Tetragonal CoNi3AgCd3 from first principles

The starting structure is that of PdCu3 (Pm-3m), with Pd replaced by equal parts of Co and Ag and Cu replaced by equal parts of Ni and Cd in one ordered arrangement.

VASP relaxed the cell in PBE, with PBE PAW potentials (Co, Ni, Ag, Cd), a 450 eV cutoff, Gaussian smearing of 0.1 eV. A copy was also relaxed with the machine-learned potential PET-OMat-S.

Computing times, on virtual CPUs of a shared server
Method | k-points | One run
PBE (VASP) | 9×9×5 | 2.3 min on 4 CPUs
PET-OMat-S | n/a | under 1 s on 1 CPU
One run is the wall time to compute the 8-atom cell from scratch, at fixed geometry with those k-points, plus any analysis of its bands, orbitals and charges, which differs between methods.

The density of states is a broadened average over interpolated bands, and can be 20% or more from the value at the Fermi level itself. The spins were started parallel, and another order may lie lower.

Tetragonal, P4mm (No. 99), with a = 4.182 Å, c = 7.084 Å
Co 1a (0, 0, 0.064)
Ni 2c (0, 1/2, 0.251), 1b (1/2, 1/2, 0.457)
Ag 1a (0, 0, 0.470)
Cd 1b (1/2, 1/2, 0.031), 2c (0, 1/2, 0.739)

Property | PBE | PET-OMat-S
Formation energy (eV/atom) | 0.204 | 0.203
Spin moment per atom (μB) | 0.30 | n/a
Volume per atom (Å³) | 15.48 | 15.34
Bulk modulus (GPa) | n/a | 93
Density of states at E_F (states/eV per atom) | 1.07 | n/a

It has no band gap in PBE, and the states at the Fermi level are mainly Ni d and Co d.

At 0 K, PET-OMat-S finds no imaginary vibration in a supercell of 32 atoms. In PBE it is unstable against its elements.